Computed properties of MgZnC (P-43m)

This crystal was modelled from Mg2C (Fm-3m) by making a 1 + 1 superlattice of Mg and Zn (111) planes, then rearranging the Zn and Mg atoms into a pattern of space group P-43m.

How was it computed?
The geometry is from HSE06 (VASP, 520 eV cutoff) under symmetry constraints. Values from r2SCAN (VASP) follow a separate relaxation.

Computing times, on virtual CPUs of a shared Intel Xeon server
Method | k-points | One run
HSE06 (VASP) | 3×3×3 | 5.6 min on 4 CPUs
r2SCAN (VASP) | 5×5×5 | 3.1 min on 1 CPU
mBJ (VASP) | 5×5×5 | 93 s on 1 CPU
r2SCAN0 (VASP) | 3×3×3 | 2.4 min on 4 CPUs
HSE06+BSE (VASP) | 6×6×6 | 12 min on 16 CPUs
One run is the wall time to compute the 12-atom cell from scratch, at fixed geometry with those k-points, plus any analysis of its bands, orbitals and charges, which differs between methods. Semilocal runs correct the energies, forces and stresses of HSE06 (VASP) for a coarse k-mesh, and a single run's time leaves them out. The time of a method with +BSE in its name includes its semilocal bands and screening, but not the run whose gap it borrows.

A machine-learned potential finds that this structure, once disturbed, distorts and gains at least 54 meV per atom. The formation energy's elemental references include diamond-cubic C. Optical values are for the mean permittivity over polarisations, from direct transitions, broadened by 0.1 eV or more, and lack excitons, local fields and phonons. They have a k-mesh of their own (12×12×12), which can leave them a few per cent off. For HSE06 they come from its own bands, often on a coarser mesh. The onset of absorption is not the band gap. In tests on known crystals, it was typically 23% too low in PBEsol and 8% too low in r2SCAN, but 9% too high with the hybrid HSE06. The HSE06 k-mesh is coarse, which can put its gap about 0.05 eV off.

What does the calculation predict?
Method | Band gap (eV) | Formation energy (eV/atom) | Volume per atom (Å³) | Onset of strong absorption (10 per μm), in eV
HSE06 | 1.80 | 0.404 | 12.23 | 3.07
r2SCAN | 1.31 | 0.317 | 12.15 | 2.62

In HSE06 the conduction edge is mainly C s and Zn s. r2SCAN0 typically makes a semiconductor's gap 0.7 eV too wide. The hybrid r2SCAN0 in the program VASP disagrees on the band gap, giving 2.62 eV.

What is known of its stability?
At 0 K, the machine-learned potential PET-OMat-S finds it unstable, with imaginary vibration at the zone centre (down to 40i cm⁻¹). In HSE06 another ordering, of space group F-43m, lies 58 meV/atom lower.

Where are the atoms?
The crystal is cubic (P-43m). Its primitive cell in POSCAR format:
MgZnC
1.0
-3.7296 2.1533 3.0452
0 -4.3065 3.0452
3.7296 2.1533 3.0452
C Zn Mg
4 4 4
Direct
0.9988 0.9988 0.0012
0.9988 0.5012 0.4988
0.5012 0.9988 0.4988
0.5012 0.5012 0.0012
0.25 0.25 0.25
0.25 0.75 0.75
0.75 0.25 0.75
0.25 0.25 0.75
0.75 0.75 0.25
0.25 0.75 0.25
0.75 0.75 0.75
0.75 0.25 0.25